Relaxed structures: CrFeSeTe

Films of CrFeSeTe with (11-20) faces were cut to different thicknesses. Each has the bulk's composition, and bare surfaces. The in-plane lattice was held at the bulk's, and all atoms relaxed.

The (11-20) surface of CrFeSeTe (P3m1), 3.9 Å film, spin-polarized, relaxed in PBEsol (GPAW):
8
Lattice="5.3004 0 0 0 6.6725 0 0 0 14.926" pbc="T T F"
Te 1.397 1.668 6.038
Se 3.905 5.004 6.309
Fe 2.7 0 7.463
Cr 5.25 0 7.463
Fe 2.7 3.336 7.463
Cr 5.25 3.336 7.463
Se 3.905 1.668 8.617
Te 1.397 5.004 8.888

The (11-20) surface of CrFeSeTe (P3m1), 5.8 Å film, spin-polarized, relaxed in PBEsol (GPAW):
12
Lattice="5.3004 0 0 0 6.6725 0 0 0 16.852" pbc="T T F"
Te 1.553 1.679 5.9
Se 4.189 4.808 6.092
Fe 2.852 3.296 7.274
Cr 0.216 3.307 7.354
Fe 1.613 1.377 8.426
Se 4.195 1.558 8.426
Te 1.546 5.337 8.426
Cr 4.181 5.582 8.426
Cr 0.216 3.307 9.498
Fe 2.852 3.296 9.578
Se 4.189 4.808 10.76
Te 1.553 1.679 10.952

The (11-20) surface of CrFeSeTe (P3m1), 7.7 Å film, spin-polarized, relaxed in PBEsol (GPAW):
16
Lattice="5.3004 0 0 0 6.6725 0 0 0 18.778" pbc="T T F"
Te 1.168 1.324 5.948
Se 3.716 5.203 6.463
Cr 0.042 3.474 6.925
Fe 2.696 3.056 6.989
Fe 2.624 0.406 7.838
Cr 5.193 6.545 8.036
Se 4.185 2.124 8.529
Te 1.577 4.557 8.659
Te 1.577 1.221 10.118
Se 4.185 5.46 10.248
Cr 5.193 3.209 10.742
Fe 2.624 3.743 10.94
Fe 2.696 6.392 11.789
Cr 0.042 0.138 11.853
Se 3.716 1.867 12.315
Te 1.168 4.66 12.83
